Relaxed structures: BaLaBi

Films of BaLaBi with (010) faces were cut to different thicknesses. Each has the bulk's composition, and bare surfaces. Indices refer to the conventional cell of the ordered crystal (Imm2). On the tetragonal axes of the simpler crystal in which Ba and La aren't told apart, (010) is of the type {100}. The in-plane lattice was held at the bulk's, and all atoms relaxed.

The (010) surface of BaLaBi (Imm2), 5.2 Å film, relaxed in PBE (Quantum ESPRESSO):
12
Lattice="18.568 0 0 0 4.9325 0 0 0 15.5962" pbc="T T F"
Ba 0.388 0 5.317
Ba 14.869 2.466 5.845
La 3.642 2.466 6.876
La 9.136 0 7.018
Bi 11.45 2.466 7.118
Bi 6.934 2.466 7.655
Bi 16.218 0 7.941
Bi 2.166 0 8.478
La 18.42 2.466 8.578
La 12.926 0 8.721
Ba 5.585 0 9.751
Ba 9.672 2.466 10.279

The (010) surface of BaLaBi (Imm2), 7.8 Å film, relaxed in PBE (Quantum ESPRESSO):
18
Lattice="18.568 0 0 0 4.9325 0 0 0 18.1923" pbc="T T F"
Ba 0.498 0 5.928
La 9.232 0 5.982
Bi 6.914 2.466 6.277
Ba 15.098 2.466 6.616
Bi 11.568 2.466 6.727
La 3.666 2.466 7.136
Bi 2.275 0 9.096
Ba 6.065 0 9.096
La 12.224 0 9.096
Bi 15.871 0 9.096
Ba 8.973 2.466 9.096
La 18.468 2.466 9.096
La 3.666 2.466 11.056
Bi 11.568 2.466 11.465
Ba 15.098 2.466 11.576
Bi 6.914 2.466 11.916
La 9.232 0 12.211
Ba 0.498 0 12.264

The (010) surface of BaLaBi (Imm2), 10.4 Å film, relaxed in PBE (Quantum ESPRESSO):
24
Lattice="18.568 0 0 0 4.9325 0 0 0 20.7885" pbc="T T F"
Ba 0.699 0 5.561
Ba 14.94 2.466 6.317
La 9.34 0 6.451
Bi 7.025 2.466 6.652
La 3.776 2.466 7.099
Bi 11.58 2.466 7.145
La 18.485 2.466 8.502
Bi 15.872 0 8.577
Bi 2.365 0 8.879
La 12.371 0 9.41
Ba 5.986 0 9.456
Ba 8.969 2.466 9.541
Ba 18.253 0 11.248
Ba 15.27 2.466 11.333
La 3.087 2.466 11.379
Bi 11.649 2.466 11.91
Bi 6.588 2.466 12.211
La 9.201 0 12.287
Bi 2.296 0 13.644
La 13.06 0 13.69
Bi 16.309 0 14.136
La 0.056 2.466 14.338
Ba 5.656 0 14.472
Ba 9.983 2.466 15.227
